Relaxed structures: MgZnSe2

In MgZnSe2, every Se atom was replaced by S or Te. Each began in the structure of MgZnSe2, and the atoms and the lattice relaxed within its symmetry.

MgZnS2 (R3m), held on the lattice of MgZnSe2, relaxed in r2SCAN (VASP):
{"group": "R3m", "cell": {"a": 4.099, "c": 20.148}, "sites": [["Mg", "3a", 0, 0, 0.0009], ["S", "3a", 0, 0, 0.378], ["S", "3a", 0, 0, 0.8722], ["Zn", "3a", 0, 0, 0.4989]]}

MgZnS2 (R3m), held on the lattice of MgZnSe2, relaxed in PBEsol (Quantum ESPRESSO):
{"group": "R3m", "cell": {"a": 4.08, "c": 20.119}, "sites": [["Mg", "3a", 0, 0, 0.9992], ["S", "3a", 0, 0, 0.1284], ["S", "3a", 0, 0, 0.6213], ["Zn", "3a", 0, 0, 0.5011]]}
